Relaxed structures: Si4As7N

In Si4As7N, every Si atom was replaced by Ge or Sn. Each began in the structure of Si4As7N, and the atoms and the lattice relaxed within its symmetry.

Si4As7N (R3), relaxed in vdW-DF2 (VASP):
{"group": "R3", "cell": {"a": 8.769, "c": 10.894}, "sites": [["As", "3a", 0, 0, 0.5899], ["As", "9b", 0.007, 0.2642, 0.8693], ["As", "9b", 0.0914, 0.675, 0.7958], ["N", "3a", 0, 0, 0.3911], ["Si", "3a", 0, 0, 0.9938], ["Si", "9b", 0.0815, 0.5408, 0.01]]}

Si4As7N (R3), relaxed in r2SCAN+rVV10 (our DFT code):
{"group": "R3", "cell": {"a": 8.269, "c": 10.219}, "sites": [["As", "3a", 0, 0, 0.5998], ["As", "9b", 0.0101, 0.2629, 0.8681], ["As", "9b", 0.0893, 0.6721, 0.7941], ["N", "3a", 0, 0, 0.3937], ["Si", "3a", 0, 0, 0.9908], ["Si", "9b", 0.0681, 0.5322, 0.0097]]}

Si4As7N (R3), relaxed in HSE06 (our DFT code):
{"group": "R3", "cell": {"a": 8.25, "c": 10.182}, "sites": [["As", "3a", 0, 0, 0.5997], ["As", "9b", 0.0103, 0.2632, 0.868], ["As", "9b", 0.0888, 0.6713, 0.794], ["N", "3a", 0, 0, 0.3941], ["Si", "3a", 0, 0, 0.9902], ["Si", "9b", 0.0705, 0.5329, 0.01]]}

Si4As7N (R3), relaxed in HSEsol (our DFT code):
{"group": "R3", "cell": {"a": 8.192, "c": 10.114}, "sites": [["As", "3a", 0, 0, 0.6003], ["As", "9b", 0.0102, 0.263, 0.8678], ["As", "9b", 0.0887, 0.671, 0.7939], ["N", "3a", 0, 0, 0.3946], ["Si", "3a", 0, 0, 0.99], ["Si", "9b", 0.0699, 0.5325, 0.01]]}

Ge4As7N (R3), unstable to distortion according to a learned potential, relaxed in PBEsol (our DFT code):
{"group": "R3", "cell": {"a": 8.54, "c": 10.826}, "sites": [["As", "3a", 0, 0, 0.5835], ["As", "9b", 0.0091, 0.2628, 0.867], ["As", "9b", 0.093, 0.6805, 0.7972], ["Ge", "3a", 0, 0, 0.9938], ["Ge", "9b", 0.0658, 0.532, 0.0086], ["N", "3a", 0, 0, 0.4044]]}

Ge4As7N (R3), unstable to distortion according to a learned potential, relaxed in vdW-DF2 (VASP):
{"group": "R3", "cell": {"a": 9.263, "c": 11.661}, "sites": [["As", "3a", 0, 0, 0.5655], ["As", "9b", 0.0193, 0.2632, 0.8695], ["As", "9b", 0.0956, 0.6913, 0.8013], ["Ge", "3a", 0, 0, 0.0027], ["Ge", "9b", 0.0702, 0.5321, 0.0059], ["N", "3a", 0, 0, 0.4016]]}

Ge4As7N (R3), unstable to distortion according to a learned potential, relaxed in r2SCAN+rVV10 (our DFT code):
{"group": "R3", "cell": {"a": 8.578, "c": 10.75}, "sites": [["As", "3a", 0, 0, 0.585], ["As", "9b", 0.0138, 0.2637, 0.8665], ["As", "9b", 0.0934, 0.6808, 0.797], ["Ge", "3a", 0, 0, 0.9938], ["Ge", "9b", 0.0631, 0.53, 0.0087], ["N", "3a", 0, 0, 0.4046]]}

Ge4As7N (R3), unstable to distortion according to a learned potential, relaxed in HSE06 (our DFT code):
{"group": "R3", "cell": {"a": 8.565, "c": 10.749}, "sites": [["As", "3a", 0, 0, 0.5846], ["As", "9b", 0.013, 0.2641, 0.8666], ["As", "9b", 0.0932, 0.6802, 0.797], ["Ge", "3a", 0, 0, 0.9932], ["Ge", "9b", 0.0656, 0.5313, 0.0091], ["N", "3a", 0, 0, 0.4044]]}

Ge4As7N (R3), unstable to distortion according to a learned potential, relaxed in HSEsol (our DFT code):
{"group": "R3", "cell": {"a": 8.482, "c": 10.636}, "sites": [["As", "3a", 0, 0, 0.5868], ["As", "9b", 0.0126, 0.2641, 0.8664], ["As", "9b", 0.093, 0.6795, 0.7965], ["Ge", "3a", 0, 0, 0.9923], ["Ge", "9b", 0.0653, 0.5311, 0.0092], ["N", "3a", 0, 0, 0.4047]]}

Sn4As7N (R3), unstable to distortion according to a learned potential, relaxed in PBEsol (our DFT code):
{"group": "R3", "cell": {"a": 9.011, "c": 11.411}, "sites": [["As", "3a", 0, 0, 0.58], ["As", "9b", 0.0225, 0.2679, 0.8648], ["As", "9b", 0.0971, 0.6856, 0.7983], ["N", "3a", 0, 0, 0.4121], ["Sn", "3a", 0, 0, 0.9906], ["Sn", "9b", 0.0513, 0.5248, 0.0093]]}

Sn4As7N (R3), unstable to distortion according to a learned potential, relaxed in vdW-DF2 (VASP):
{"group": "R3", "cell": {"a": 9.695, "c": 12.188}, "sites": [["As", "3a", 0, 0, 0.5677], ["As", "9b", 0.0287, 0.2664, 0.8656], ["As", "9b", 0.1009, 0.6952, 0.8002], ["N", "3a", 0, 0, 0.4143], ["Sn", "3a", 0, 0, 0.9956], ["Sn", "9b", 0.0527, 0.5243, 0.0083]]}

Sn4As7N (R3), unstable to distortion according to a learned potential, relaxed in r2SCAN+rVV10 (our DFT code):
{"group": "R3", "cell": {"a": 9.035, "c": 11.307}, "sites": [["As", "3a", 0, 0, 0.5819], ["As", "9b", 0.0251, 0.2678, 0.8651], ["As", "9b", 0.0966, 0.6863, 0.7979], ["N", "3a", 0, 0, 0.4111], ["Sn", "3a", 0, 0, 0.9917], ["Sn", "9b", 0.0482, 0.5224, 0.0088]]}

Sn4As7N (R3), unstable to distortion according to a learned potential, relaxed in HSE06 (our DFT code):
{"group": "R3", "cell": {"a": 9.035, "c": 11.308}, "sites": [["As", "3a", 0, 0, 0.5813], ["As", "9b", 0.025, 0.2685, 0.8653], ["As", "9b", 0.0969, 0.686, 0.7979], ["N", "3a", 0, 0, 0.4108], ["Sn", "3a", 0, 0, 0.9907], ["Sn", "9b", 0.0499, 0.5237, 0.0092]]}

Sn4As7N (R3), unstable to distortion according to a learned potential, relaxed in HSEsol (our DFT code):
{"group": "R3", "cell": {"a": 8.945, "c": 11.205}, "sites": [["As", "3a", 0, 0, 0.5828], ["As", "9b", 0.0245, 0.2685, 0.8651], ["As", "9b", 0.0964, 0.6852, 0.7977], ["N", "3a", 0, 0, 0.4109], ["Sn", "3a", 0, 0, 0.9903], ["Sn", "9b", 0.0503, 0.5237, 0.0092]]}

Ge4As7N (R3), held on the lattice of Si4As7N, relaxed in r2SCAN (our DFT code):
{"group": "R3", "cell": {"a": 8.295, "c": 10.248}, "sites": [["As", "3a", 0, 0, 0.5964], ["As", "9b", 0.0118, 0.2622, 0.8663], ["As", "9b", 0.0913, 0.6784, 0.7944], ["Ge", "3a", 0, 0, 0.9916], ["Ge", "9b", 0.0599, 0.5276, 0.0081], ["N", "3a", 0, 0, 0.4056]]}

Ge4As7N (R3), held on the lattice of Si4As7N, relaxed in PBEsol (our DFT code):
{"group": "R3", "cell": {"a": 8.244, "c": 10.235}, "sites": [["As", "3a", 0, 0, 0.599], ["As", "9b", 0.0071, 0.2597, 0.866], ["As", "9b", 0.0898, 0.6782, 0.7938], ["Ge", "3a", 0, 0, 0.9927], ["Ge", "9b", 0.0641, 0.5289, 0.0072], ["N", "3a", 0, 0, 0.4071]]}

Ge4As7N (R3), held on the lattice of Si4As7N, relaxed in vdW-DF2 (VASP):
{"group": "R3", "cell": {"a": 8.771, "c": 10.902}, "sites": [["As", "3a", 0, 0, 0.5873], ["As", "9b", 0.0112, 0.2608, 0.8661], ["As", "9b", 0.0925, 0.6833, 0.7961], ["Ge", "3a", 0, 0, 0.9952], ["Ge", "9b", 0.066, 0.5308, 0.0079], ["N", "3a", 0, 0, 0.4072]]}

Ge4As7N (R3), held on the lattice of Si4As7N, relaxed in r2SCAN+rVV10 (our DFT code):
{"group": "R3", "cell": {"a": 8.268, "c": 10.221}, "sites": [["As", "3a", 0, 0, 0.5973], ["As", "9b", 0.0113, 0.2619, 0.8663], ["As", "9b", 0.0912, 0.6782, 0.7943], ["Ge", "3a", 0, 0, 0.9915], ["Ge", "9b", 0.0599, 0.5276, 0.008], ["N", "3a", 0, 0, 0.4056]]}

Ge4As7N (R3), held on the lattice of Si4As7N, relaxed in HSE06 (our DFT code):
{"group": "R3", "cell": {"a": 8.249, "c": 10.186}, "sites": [["As", "3a", 0, 0, 0.5983], ["As", "9b", 0.011, 0.2619, 0.8661], ["As", "9b", 0.0905, 0.6776, 0.7939], ["Ge", "3a", 0, 0, 0.9911], ["Ge", "9b", 0.0626, 0.5284, 0.0082], ["N", "3a", 0, 0, 0.406]]}

Ge4As7N (R3), held on the lattice of Si4As7N, relaxed in HSEsol (our DFT code):
{"group": "R3", "cell": {"a": 8.194, "c": 10.114}, "sites": [["As", "3a", 0, 0, 0.5991], ["As", "9b", 0.0107, 0.2619, 0.866], ["As", "9b", 0.0903, 0.6772, 0.7938], ["Ge", "3a", 0, 0, 0.9908], ["Ge", "9b", 0.0629, 0.5285, 0.0082], ["N", "3a", 0, 0, 0.4062]]}
